Relaxed structures: Cd2In2O5

Films of Cd2In2O5 with (11-20) faces were cut to different thicknesses. Each has the bulk's composition, and bare surfaces. Indices refer to the conventional cell of the ordered crystal (R3m). The in-plane lattice was held at the bulk's, and all atoms relaxed.

Cd2In2O5 (R3m), relaxed in HSE06:
{"group": "R3m", "cell": {"a": 3.536, "c": 36.491}, "sites": [["Cd", "3a", 0, 0, 0.0002], ["Cd", "3a", 0, 0, 0.1595], ["In", "3a", 0, 0, 0.4133], ["In", "3a", 0, 0, 0.5798], ["O", "3a", 0, 0, 0.0801], ["O", "3a", 0, 0, 0.2197], ["O", "3a", 0, 0, 0.3544], ["O", "3a", 0, 0, 0.4724], ["O", "3a", 0, 0, 0.9401]]}

Cd2In2O5 (R3m), relaxed in PBEsol:
{"group": "R3m", "cell": {"a": 3.542, "c": 36.3}, "sites": [["Cd", "3a", 0, 0, 0.8405], ["Cd", "3a", 0, 0, 0.9998], ["In", "3a", 0, 0, 0.4202], ["In", "3a", 0, 0, 0.5867], ["O", "3a", 0, 0, 0.0599], ["O", "3a", 0, 0, 0.5273], ["O", "3a", 0, 0, 0.6459], ["O", "3a", 0, 0, 0.7803], ["O", "3a", 0, 0, 0.9199]]}

The (11-20) surface of Cd2In2O5 (R3m), 3.5 Å film, relaxed in HSE06:
18
Lattice="12.3339 0.0142 0 -1.0206 6.0387 0 0 0 14.7711" pbc="T T F"
O 11.383 0.864 6.244
O 7.388 0.084 6.352
O 9.146 2.775 6.408
In 9.348 0.741 6.578
O 1.252 3.844 6.616
O 4.121 1.295 6.729
Cd 11.541 2.966 6.661
Cd 6.225 1.737 6.937
In 2.129 5.58 7.331
In 2.639 2.561 7.44
Cd 5.715 4.757 7.834
O 3.611 4.314 8.042
Cd 11.031 5.985 8.11
O 1.762 0.825 8.155
In 8.838 3.76 8.193
O 6.877 3.103 8.419
O 8.636 5.794 8.363
O 10.872 3.884 8.528

The (11-20) surface of Cd2In2O5 (R3m), 3.5 Å film, relaxed in PBEsol:
18
Lattice="12.2717 0 0 -1.0225 6.0495 0 0 0 14.7711" pbc="T T F"
O 11.331 0.869 6.192
O 7.323 0.087 6.274
O 9.08 2.789 6.417
In 9.288 0.743 6.556
O 1.228 3.841 6.62
O 4.126 1.281 6.732
Cd 11.48 2.94 6.733
Cd 6.217 1.718 7.029
In 2.122 5.577 7.343
In 2.633 2.552 7.428
Cd 5.706 4.743 7.742
O 3.615 4.306 8.039
Cd 10.968 5.965 8.038
O 1.739 0.816 8.151
In 8.777 3.768 8.215
O 8.568 5.814 8.354
O 6.812 3.111 8.497
O 10.82 3.894 8.579

The (11-20) surface of Cd2In2O5 (R3m), 3.5 Å film, relaxed in r2SCAN:
18
Lattice="12.326 0.0089 0 -1.0226 6.0502 0 0 0 14.7711" pbc="T T F"
O 11.376 0.859 6.205
O 7.369 0.08 6.288
O 9.115 2.77 6.429
In 9.336 0.723 6.541
O 1.231 3.861 6.636
O 4.141 1.307 6.743
Cd 11.53 2.95 6.701
Cd 6.254 1.743 6.972
In 2.134 5.602 7.333
In 2.645 2.576 7.438
Cd 5.742 4.769 7.799
O 3.629 4.332 8.028
O 1.743 0.836 8.135
Cd 11.019 5.975 8.07
In 8.824 3.748 8.23
O 8.604 5.795 8.342
O 6.857 3.105 8.483
O 10.865 3.884 8.566

The (11-20) surface of Cd2In2O5 (R3m), 5.3 Å film, relaxed in HSE06:
27
Lattice="12.3339 0.0142 0 -1.0206 6.0387 0 0 0 16.5423" pbc="T T F"
O 6.306 6.041 6.31
O 11.295 0.914 6.352
O 8.58 2.624 6.431
In 9.254 0.689 6.47
Cd 6.271 1.886 6.519
Cd -0.342 2.868 6.608
O 1.602 3.723 6.636
O 4.06 1.468 6.674
In 2.259 5.637 6.817
O 1.926 0.547 8.271
In 2.953 2.599 8.271
O 6.454 3.134 8.271
In 8.662 3.538 8.271
O 10.882 3.799 8.271
O 3.578 4.709 8.271
Cd 5.779 5.163 8.271
O 8.527 5.629 8.271
Cd 11.007 5.987 8.271
In 2.259 5.637 9.726
O 4.06 1.468 9.868
Cd -0.342 2.868 9.934
O 1.602 3.723 9.906
Cd 6.271 1.886 10.023
In 9.254 0.689 10.073
O 8.58 2.624 10.111
O 11.295 0.914 10.19
O 6.306 6.041 10.232

The (11-20) surface of Cd2In2O5 (R3m), 5.3 Å film, relaxed in PBEsol:
27
Lattice="12.2717 0 0 -1.0225 6.0495 0 0 0 16.5423" pbc="T T F"
O 11.258 0.898 6.334
O 6.261 6.02 6.286
O 8.496 2.626 6.413
In 9.208 0.693 6.469
Cd 6.231 1.857 6.548
Cd -0.317 2.85 6.649
O 1.617 3.707 6.634
O 4.032 1.482 6.658
In 2.237 5.649 6.818
O 1.894 0.55 8.271
In 2.941 2.616 8.271
O 6.385 3.152 8.271
In 8.597 3.528 8.271
O 10.813 3.796 8.271
O 3.576 4.736 8.271
Cd 5.757 5.199 8.271
O 8.493 5.633 8.271
Cd 10.937 5.986 8.271
In 2.237 5.649 9.725
O 4.032 1.482 9.884
Cd -0.317 2.85 9.894
O 1.617 3.707 9.908
Cd 6.231 1.857 9.994
In 9.208 0.693 10.073
O 8.496 2.626 10.129
O 11.258 0.898 10.208
O 6.261 6.02 10.256

The (11-20) surface of Cd2In2O5 (R3m), 5.3 Å film, relaxed in r2SCAN:
27
Lattice="12.326 0.0089 0 -1.0226 6.0502 0 0 0 16.5423" pbc="T T F"
O 11.298 0.894 6.339
O 6.293 6.034 6.287
O 8.562 2.62 6.421
In 9.249 0.679 6.458
Cd 6.268 1.884 6.525
Cd -0.33 2.852 6.626
O 1.61 3.725 6.648
O 4.057 1.489 6.672
In 2.253 5.659 6.813
O 1.912 0.559 8.271
In 2.948 2.625 8.271
O 6.439 3.153 8.271
In 8.647 3.535 8.271
O 10.861 3.791 8.271
O 3.584 4.744 8.271
Cd 5.778 5.197 8.271
O 8.516 5.636 8.271
Cd 10.998 5.985 8.271
In 2.253 5.659 9.729
O 4.057 1.489 9.87
Cd -0.33 2.852 9.916
O 1.61 3.725 9.894
Cd 6.268 1.884 10.018
In 9.249 0.679 10.084
O 8.562 2.62 10.122
O 11.298 0.894 10.203
O 6.293 6.034 10.255

The (11-20) surface of Cd2In2O5 (R3m), 7.1 Å film, relaxed in HSE06:
36
Lattice="12.3339 0.0142 0 -1.0206 6.0387 0 0 0 18.3134" pbc="T T F"
O 11.254 0.899 6.266
O 6.32 5.971 6.253
In 9.246 0.643 6.44
O 8.521 2.572 6.369
Cd 6.349 1.88 6.545
Cd -0.244 2.783 6.627
O 1.673 3.731 6.601
O 4.213 1.397 6.674
In 2.206 5.651 7.086
In 2.978 2.585 7.912
O 1.778 0.808 7.976
O 10.907 3.825 8.138
Cd 5.655 5.11 8.133
In 8.729 3.554 8.15
Cd 11.026 6.019 8.165
O 6.581 3.171 8.342
O 8.538 5.637 8.293
O 3.431 4.657 8.516
O 3.941 1.637 9.798
O 7.091 0.151 9.971
O 9.048 2.618 10.02
Cd 11.536 2.999 10.148
In 9.239 0.535 10.163
O 11.417 0.806 10.175
Cd 6.165 2.091 10.18
O 1.268 3.827 10.338
In 2.467 5.604 10.402
In 2.717 2.632 11.228
O 3.703 4.416 11.639
O 2.183 0.711 11.712
Cd -0.754 5.802 11.686
Cd 5.839 4.899 11.768
In 8.736 3.663 11.874
O 8.01 5.591 11.944
O 10.744 3.919 12.048
O 6.83 2.952 12.061

The (11-20) surface of Cd2In2O5 (R3m), 7.1 Å film, relaxed in PBEsol:
36
Lattice="12.2717 0 0 -1.0225 6.0495 0 0 0 18.3134" pbc="T T F"
O 6.276 5.955 6.218
O 11.223 0.875 6.251
O 8.445 2.573 6.346
In 9.201 0.646 6.44
Cd 6.301 1.844 6.586
O 1.676 3.724 6.6
O 4.174 1.402 6.659
Cd -0.216 2.754 6.683
In 2.175 5.66 7.095
In 2.971 2.597 7.941
O 1.759 0.808 8.025
In 8.672 3.549 8.141
O 10.847 3.826 8.135
Cd 5.631 5.132 8.114
Cd 10.951 6.016 8.175
O 8.494 5.642 8.293
O 6.525 3.178 8.351
O 3.433 4.684 8.524
O 3.944 1.659 9.79
O 7.036 0.153 9.962
O 9.006 2.617 10.021
Cd 11.463 2.991 10.138
In 9.184 0.524 10.172
O 11.358 0.801 10.178
Cd 6.142 2.107 10.199
O 1.248 3.832 10.289
In 2.46 5.622 10.372
In 2.686 2.636 11.218
Cd -0.727 5.779 11.63
O 2.187 0.699 11.713
O 3.662 4.427 11.655
Cd 5.79 4.869 11.727
In 8.69 3.671 11.873
O 7.934 5.597 11.967
O 6.788 2.93 12.096
O 10.712 3.9 12.062

The (11-20) surface of Cd2In2O5 (R3m), 7.1 Å film, relaxed in r2SCAN:
36
Lattice="12.326 0.0089 0 -1.0226 6.0502 0 0 0 18.3134" pbc="T T F"
O 6.308 5.966 6.222
O 11.261 0.869 6.252
In 9.242 0.631 6.426
O 8.508 2.566 6.357
Cd 6.342 1.874 6.555
O 1.68 3.74 6.613
O 4.205 1.413 6.673
Cd -0.216 2.746 6.662
In 2.19 5.676 7.083
In 2.986 2.609 7.937
O 1.763 0.827 7.994
In 8.717 3.551 8.146
O 10.895 3.813 8.136
Cd 5.65 5.139 8.121
Cd 11.011 6.009 8.171
O 6.566 3.186 8.344
O 8.525 5.642 8.289
O 3.432 4.701 8.527
O 3.944 1.676 9.786
O 7.077 0.16 9.97
O 9.037 2.617 10.024
Cd 11.522 2.984 10.143
In 9.228 0.526 10.167
O 11.406 0.788 10.178
Cd 6.161 2.113 10.193
O 1.252 3.852 10.319
In 2.474 5.634 10.376
In 2.701 2.651 11.23
O 3.693 4.438 11.64
O 2.191 0.715 11.7
Cd -0.727 5.771 11.651
Cd 5.83 4.899 11.758
In 8.731 3.656 11.887
O 7.997 5.591 11.956
O 6.82 2.941 12.091
O 10.749 3.894 12.061
